Computed properties of Sr3Pd3Ga2Sn (Ima2)

Sr3Pd3Ga2Sn was derived from SrPdIn (P-62m) by replacing In by Ga, then replacing 33.3% of the Ga by Sn in an ordered pattern, then rearranging the Sn and Ga atoms into a pattern of space group Ima2.

Our DFT code relaxed the cell in r2SCAN, with our DFT code's soft PAW datasets, plane waves to 500 eV, Gaussian smearing of 0.1 eV. That geometry also served for the hybrid HSE06 (our DFT code). A copy was also relaxed with PBEsol (our DFT code) and the machine-learned potential SevenNet-l3i5.

Computing times, on virtual CPUs of a shared AMD EPYC server
Method | k-points | One run
r2SCAN (our DFT code) | 5×5×5 | 2.7 min on 2 CPUs
r2SCAN (VASP) | 5×5×5 | not given
PBEsol (our DFT code) | 5×5×5 | 2.7 min on 1 CPU
HSE06 (our DFT code) | 5×5×5 | 2.6 min on 16 CPUs
SevenNet-l3i5 | n/a | under 1 s on 1 CPU
One run is the wall time to compute the 18-atom cell from scratch, at fixed geometry with those k-points, plus any analysis of its bands, orbitals and charges, which differs between methods.

HSE06 tends to make a metal's bands too wide and its moments too large, so a GGA is often nearer to measurement. The density of states is a broadened average over interpolated bands, and can be 20% or more from the value at the Fermi level itself. In r2SCAN another ordering, of space group Cm, lies 11 meV/atom lower.

{"space_group": "Ima2 (No. 46)", "abc_angstrom": [8.736, 12.871, 7.363], "angles": [90, 90, 90], "sites": [["Sr", "4a", 0, 0, 0.4176], ["Sr", "8c", 0.0059, 0.2924, 0.2878], ["Pd", "4a", 0, 0, 0.9919], ["Pd", "4b", 0.25, 0.6647, 0.002], ["Pd", "4b", 0.25, 0.1668, 0.4911], ["Ga", "4b", 0.25, 0.5011, 0.2653], ["Sn", "4b", 0.75, 0.1181, 0.1171], ["Ga", "4b", 0.25, 0.1141, 0.1073]]}

Method | Formation energy (eV/atom) | Volume per atom (Å³) | Density of states within 0.4 eV of E_F (states/eV per atom)
r2SCAN | −0.669 | 23.00 | 0.46
HSE06 | n/a | n/a | 0.40
PBEsol | −0.646 | 22.23 | 0.50
SevenNet-l3i5 | −0.658 | 23.64 | n/a

It has no band gap in r2SCAN. It has none in HSE06 either.